Relaxed structures: TaRhCoZn

Biaxial strain was applied to TaRhCoZn in the (110) plane. Positive strain is tensile. The atoms and the rest of the lattice relaxed, so that the only stress is the imposed one.

TaRhCoZn (F-43m), spin-polarized, relaxed in WC (GPAW):
{"group": "F-43m", "cell": {"a": 6.021}, "sites": [["Co", "4d", 0.25, 0.25, 0.75], ["Rh", "4c", 0.25, 0.25, 0.25], ["Ta", "4a", 0, 0, 0], ["Zn", "4b", 0, 0, 0.5]]}

TaRhCoZn (F-43m), +1.2% biaxial strain in the (110) plane, spin-polarized, relaxed in PBEsol (VASP):
{"group": "Imm2", "cell": {"a": 4.189, "b": 4.295, "c": 6.074}, "sites": [["Co", "2b", 0, 0.5, 0.7507], ["Rh", "2b", 0, 0.5, 0.2495], ["Ta", "2a", 0, 0, 0.0015], ["Zn", "2a", 0, 0, 0.4983]]}

TaRhCoZn (F-43m), +2.4% biaxial strain in the (110) plane, spin-polarized, relaxed in PBEsol (VASP):
{"group": "Imm2", "cell": {"a": 4.129, "b": 4.346, "c": 6.146}, "sites": [["Co", "2b", 0, 0.5, 0.7513], ["Rh", "2b", 0, 0.5, 0.2491], ["Ta", "2a", 0, 0, 0.0031], ["Zn", "2a", 0, 0, 0.4965]]}

TaRhCoZn (F-43m), +2.4% biaxial strain in the (110) plane, spin-polarized, relaxed in WC (GPAW):
{"group": "Imm2", "cell": {"a": 4.14, "b": 4.359, "c": 6.165}, "sites": [["Co", "2b", 0, 0.5, 0.2484], ["Rh", "2b", 0, 0.5, 0.7512], ["Ta", "2a", 0, 0, 0.9967], ["Zn", "2a", 0, 0, 0.5037]]}

TaRhCoZn (F-43m), +3.6% biaxial strain in the (110) plane, spin-polarized, relaxed in PBEsol (VASP):
{"group": "Imm2", "cell": {"a": 4.059, "b": 4.397, "c": 6.218}, "sites": [["Co", "2b", 0, 0.5, 0.248], ["Rh", "2b", 0, 0.5, 0.7515], ["Ta", "2a", 0, 0, 0.9949], ["Zn", "2a", 0, 0, 0.5056]]}

TaRhCoZn (F-43m), +3.6% biaxial strain in the (110) plane, other dimensions held, spin-polarized, relaxed in PBEsol (VASP):
{"group": "Imm2", "cell": {"a": 4.244, "b": 4.397, "c": 6.218}, "sites": [["Co", "2b", 0, 0.5, 0.2494], ["Rh", "2b", 0, 0.5, 0.7503], ["Ta", "2a", 0, 0, 0.9979], ["Zn", "2a", 0, 0, 0.5024]]}
